Relaxed structures: Sc2S2BrI

Sheets with different numbers of (001) layers were taken from layered Sc2S2BrI, stacked as in the bulk. Indices refer to the conventional cell of the ordered crystal (Pmm2). Each sheet stands free in vacuum, and its atoms and in-plane lattice relaxed.

A sheet of Sc2S2BrI (Pmm2), 1 layer, relaxed in HSE06+D3 (VASP):
6
Lattice="5.0647 0 0 0 3.8281 0 0 0 19.0616" pbc="T T F"
Br 0 1.914 6.49
Sc 0 0 8.353
S 2.532 0 8.723
S 0 1.914 10.084
Sc 2.532 1.914 10.438
I 2.532 0 12.572

A sheet of Sc2S2BrI (Pmm2), 1 layer, relaxed in rVV10 (our DFT code):
6
Lattice="5.0986 0 0 0 3.8552 0 0 0 19.0616" pbc="T T F"
Br 0 1.928 6.477
Sc 0 0 8.359
S 2.549 0 8.696
S 0 1.928 10.112
Sc 2.549 1.928 10.429
I 2.549 0 12.587

A sheet of Sc2S2BrI (Pmm2), 1 layer, relaxed in r2SCAN+D3(BJ) (our DFT code):
6
Lattice="5.0643 0 0 0 3.8259 0 0 0 19.0616" pbc="T T F"
Br 0 1.913 6.504
Sc 0 0 8.365
S 2.532 0 8.707
S 0 1.913 10.1
Sc 2.532 1.913 10.424
I 2.532 0 12.56

A sheet of Sc2S2BrI (Pmm2), 2 layers, relaxed in HSE06+D3 (VASP):
12
Lattice="5.0678 0 0 0 3.8281 0 0 0 27.4365" pbc="T T F"
Br 0 1.914 6.261
Sc 0 0 8.124
S 2.534 0 8.487
S 0 1.914 9.856
Sc 2.534 1.914 10.201
I 2.534 0 12.329
Br 0 1.914 15.11
Sc 0 0 16.966
S 2.534 0 17.324
S 0 1.914 18.697
Sc 2.534 1.914 19.04
I 2.534 0 21.174

A sheet of Sc2S2BrI (Pmm2), 2 layers, relaxed in rVV10 (our DFT code):
12
Lattice="5.107 0 0 0 3.8578 0 0 0 27.4365" pbc="T T F"
Br 0 1.929 6.473
Sc 0 0 8.355
S 2.554 0 8.677
S 0 1.929 10.108
Sc 2.554 1.929 10.407
I 2.554 0 12.559
Br 0 1.929 14.882
Sc 0 0 16.759
S 2.554 0 17.072
S 0 1.929 18.508
Sc 2.554 1.929 18.806
I 2.554 0 20.964

A sheet of Sc2S2BrI (Pmm2), 2 layers, relaxed in r2SCAN+D3(BJ) (our DFT code):
12
Lattice="5.0697 0 0 0 3.8263 0 0 0 27.4365" pbc="T T F"
Br 0 1.913 6.448
Sc 0 0 8.309
S 2.535 0 8.639
S 0 1.913 10.044
Sc 2.535 1.913 10.354
I 2.535 0 12.483
Br 0 1.913 14.96
Sc 0 0 16.813
S 2.535 0 17.134
S 0 1.913 18.545
Sc 2.535 1.913 18.853
I 2.535 0 20.988
